Mg6Ir2Rh (P-3m1)

The starting structure is a calculated one from the Alexandria database (agm005750392).

How was it computed?
Structure relaxed by r2SCAN in our DFT code. Relaxed separately: PBEsol (our DFT code) and the machine-learned potential PET-OMAD-S.

Computing times, on virtual CPUs of a shared Intel Xeon server
Method | k-points | One run
r2SCAN (our DFT code) | 9×9×4 | 2 min on 1 CPU
r2SCAN (VASP) | 9×9×4 | not given
PBEsol (our DFT code) | 9×9×4 | 2.4 min on 1 CPU
HSE06 (our DFT code) | 9×9×4 | 92 s on 8 CPUs
PET-OMAD-S | n/a | under 1 s on 1 CPU
PBEsol+DMFT (w2dynamics) | 8×8×4 | not given
One run is the wall time to compute the 9-atom cell from scratch, at fixed geometry with those k-points, plus any analysis of its bands, orbitals and charges, which differs between methods. DMFT's k-points and times are for primitive cells, which can have fewer atoms, and one run covers its bands and all the iterations of its loop.

The density of states is a broadened average over interpolated bands, and can be 20% or more from the value at the Fermi level itself.

Where are the atoms?
The crystal is trigonal (P-3m1). Its primitive cell in POSCAR format:
Mg6Ir2Rh
1.0
4.488 0 0
-2.244 3.8867 0
0 0 8.423
Mg Rh Ir
6 1 2
Direct
0 0 0.2974
0 0 0.7026
0.3333 0.6667 0.0906
0.6667 0.3333 0.9094
0.3333 0.6667 0.4322
0.6667 0.3333 0.5678
0 0 0
0.3333 0.6667 0.7569
0.6667 0.3333 0.2431

What is known of its stability?
At 0 K, PBEsol finds no imaginary vibration at the zone centre.

What does the calculation predict?
Property | r2SCAN | PBEsol | PET-OMAD-S
Formation energy (eV/atom) | −0.364 | −0.283 | −0.282
Volume per atom (Å³) | 16.33 | 16.22 | 16.27
Bulk modulus (GPa) | n/a | n/a | 90
Density of states at E_F (states/eV per atom) | 0.31 | 0.32 | n/a
Highest phonon at Γ (cm⁻¹) | n/a | 350 | 349

It has no band gap in r2SCAN. It has none in HSE06 either. Dynamical mean-field theory (PBEsol+DMFT in w2dynamics; U = 4.5 eV and J = 0.67 eV on Rh d) describes the paramagnet at 600 K. Such results depend on U and J. The paramagnet is a Fermi liquid. It has a mass enhancement of 1.0 and no large unscreened d moment.